Relaxed structures: HfTa2NbC4

Films of HfTa2NbC4 with (010) faces were cut to different thicknesses. Each has the bulk's composition, and bare surfaces. Indices refer to the conventional cell of the ordered crystal (C2/m). On the hexagonal axes of the simpler crystal in which Nb and Hf aren't told apart, (010) is of the type {11-20}. The in-plane lattice was held at the bulk's, and all atoms relaxed.

The (010) surface of HfTa2NbC4 (C2/m), 4.8 Å film, relaxed in r2SCAN:
24
Lattice="5.5171 0.0002 0 -1.8405 10.4166 0 0 0 16.1673" pbc="T T F"
C 4.58 1.36 6.473
C 2.661 3.853 6.521
C 1.015 6.564 6.521
C -0.904 9.057 6.473
Hf -0.92 5.208 6.561
Nb 2.759 0 6.675
Ta 0.918 2.603 6.693
Ta 2.758 7.814 6.693
Hf 0 0 8.084
C 1.857 1.315 8.084
Ta 3.677 2.599 8.084
C -0.029 3.923 8.084
Nb 1.838 5.208 8.084
C 3.705 6.494 8.084
Ta -0.001 7.817 8.084
C 1.82 9.101 8.084
Nb 2.759 0 9.492
Ta 0.918 2.603 9.474
Ta 2.758 7.814 9.474
C 2.661 3.853 9.646
Hf -0.92 5.208 9.606
C 1.015 6.564 9.646
C 4.58 1.36 9.694
C -0.904 9.057 9.694

The (010) surface of HfTa2NbC4 (C2/m), 4.8 Å film, relaxed in PBEsol:
24
Lattice="5.485 0 0 -1.8301 10.3517 0 0 0 16.1673" pbc="T T F"
C 4.551 1.346 6.476
C 2.651 3.83 6.529
C 1.004 6.521 6.529
C -0.896 9.006 6.476
Hf -0.915 5.176 6.565
Nb 2.742 0 6.677
Ta 0.913 2.583 6.687
Ta 2.742 7.769 6.687
Hf 0 0 8.084
C 1.844 1.308 8.084
Ta 3.655 2.588 8.084
C -0.02 3.891 8.084
Nb 1.827 5.176 8.084
C 3.675 6.461 8.084
Ta -0.001 7.764 8.084
C 1.81 9.043 8.084
Nb 2.742 0 9.49
Ta 0.913 2.583 9.481
Ta 2.742 7.769 9.481
C 2.651 3.83 9.638
Hf -0.915 5.176 9.602
C 1.004 6.521 9.638
C 4.551 1.346 9.692
C -0.896 9.006 9.692

The (010) surface of HfTa2NbC4 (C2/m), 6.3 Å film, relaxed in r2SCAN:
32
Lattice="5.5171 0.0002 0 -1.8405 10.4166 0 0 0 17.7507" pbc="T T F"
C 4.594 1.354 6.509
C 2.671 3.852 6.522
Hf -0.92 5.208 6.511
C 1.006 6.564 6.522
C -0.918 9.063 6.509
Nb 2.759 0 6.716
Ta 0.895 2.59 6.712
Ta 2.782 7.827 6.712
Hf 0 0 8.045
Ta 3.658 2.615 7.95
C -0.007 3.895 7.995
Nb 1.838 5.208 7.978
C 3.684 6.522 7.995
Ta 0.019 7.802 7.95
C 1.842 1.332 8.058
C 1.835 9.085 8.058
C 2.755 3.877 9.692
Hf -0.92 5.208 9.705
C 0.921 6.54 9.692
Nb 2.759 0 9.772
C 4.604 1.314 9.756
Ta 0.939 2.593 9.801
Ta 2.738 7.823 9.801
C -0.928 9.103 9.756
Ta 3.702 2.618 11.039
Nb 1.838 5.208 11.035
Ta -0.026 7.798 11.039
Hf 0 0 11.24
C 1.926 1.356 11.228
C 0.002 3.854 11.242
C 3.674 6.562 11.242
C 1.751 9.061 11.228

The (010) surface of HfTa2NbC4 (C2/m), 6.3 Å film, relaxed in PBEsol:
32
Lattice="5.485 0 0 -1.8301 10.3517 0 0 0 17.7507" pbc="T T F"
C 4.563 1.342 6.504
C 2.655 3.831 6.531
Hf -0.915 5.176 6.527
C 1 6.521 6.531
C -0.908 9.01 6.504
Nb 2.742 0 6.72
Ta 0.894 2.574 6.716
Ta 2.761 7.778 6.716
Ta 3.642 2.598 7.98
C -0.004 3.87 8.021
Nb 1.827 5.176 8.003
C 3.659 6.482 8.021
Ta 0.013 7.754 7.98
Hf 0 0 8.055
C 1.835 1.318 8.072
C 1.82 9.034 8.072
Nb 2.742 0 9.748
C 4.574 1.306 9.73
C 2.735 3.858 9.679
Hf -0.915 5.176 9.695
C 0.92 6.494 9.679
C -0.919 9.045 9.73
Ta 0.928 2.578 9.771
Ta 2.727 7.774 9.771
Ta 3.676 2.602 11.035
Nb 1.827 5.176 11.031
Ta -0.021 7.75 11.035
Hf 0 0 11.223
C 1.915 1.345 11.22
C 0.007 3.834 11.246
C 3.648 6.518 11.246
C 1.74 9.006 11.22

The (010) surface of HfTa2NbC4 (C2/m), 7.9 Å film, relaxed in r2SCAN:
40
Lattice="5.5171 0.0002 0 -1.8405 10.4166 0 0 0 19.3341" pbc="T T F"
C 4.594 1.359 6.482
C 2.671 3.854 6.543
C 1.005 6.563 6.543
C -0.918 9.058 6.482
Hf -0.92 5.208 6.553
Nb 2.759 0 6.693
Ta 0.904 2.593 6.7
Ta 2.773 7.824 6.7
Hf 0 0 8.027
Ta 3.67 2.598 7.989
C -0.005 3.89 8.034
Nb 1.838 5.208 7.987
C 3.682 6.527 8.034
Ta 0.007 7.819 7.989
C 1.844 1.328 8.052
C 1.833 9.089 8.052
Nb 2.759 0 9.667
C 4.573 1.338 9.667
Ta 0.927 2.604 9.667
C 2.74 3.88 9.667
Hf -0.92 5.208 9.667
C 0.937 6.537 9.667
Ta 2.749 7.813 9.667
C -0.897 9.079 9.667
Hf 0 0 11.307
C 1.844 1.328 11.282
Ta 3.67 2.598 11.345
C -0.005 3.89 11.3
Nb 1.838 5.208 11.347
C 3.682 6.527 11.3
Ta 0.007 7.819 11.345
C 1.833 9.089 11.282
Nb 2.759 0 12.641
Ta 0.904 2.593 12.634
Ta 2.773 7.824 12.634
C 2.671 3.854 12.791
Hf -0.92 5.208 12.781
C 1.005 6.563 12.791
C 4.594 1.359 12.852
C -0.918 9.058 12.852

The (010) surface of HfTa2NbC4 (C2/m), 7.9 Å film, relaxed in PBEsol:
40
Lattice="5.485 0 0 -1.8301 10.3517 0 0 0 19.3341" pbc="T T F"
C 4.562 1.344 6.492
C -0.907 9.008 6.492
C 2.657 3.831 6.553
Hf -0.915 5.176 6.573
C 0.998 6.521 6.553
Nb 2.742 0 6.71
Ta 0.901 2.575 6.713
Ta 2.754 7.777 6.713
Hf 0 0 8.04
Ta 3.648 2.585 8.011
C -0.003 3.866 8.05
Nb 1.827 5.176 8.013
C 3.658 6.486 8.05
Ta 0.007 7.767 8.011
C 1.835 1.316 8.07
C 1.82 9.036 8.07
Nb 2.742 0 9.667
C 4.545 1.329 9.667
Ta 0.919 2.586 9.667
C 2.724 3.86 9.667
Hf -0.915 5.176 9.667
C 0.931 6.491 9.667
Ta 2.736 7.765 9.667
C -0.89 9.023 9.667
Hf 0 0 11.294
C 1.835 1.316 11.264
Ta 3.648 2.585 11.323
C -0.003 3.866 11.285
Nb 1.827 5.176 11.321
C 3.658 6.486 11.285
Ta 0.007 7.767 11.323
C 1.82 9.036 11.264
Nb 2.742 0 12.624
Ta 0.901 2.575 12.621
Ta 2.754 7.777 12.621
C 4.562 1.344 12.842
C 2.657 3.831 12.782
Hf -0.915 5.176 12.761
C 0.998 6.521 12.782
C -0.907 9.008 12.842
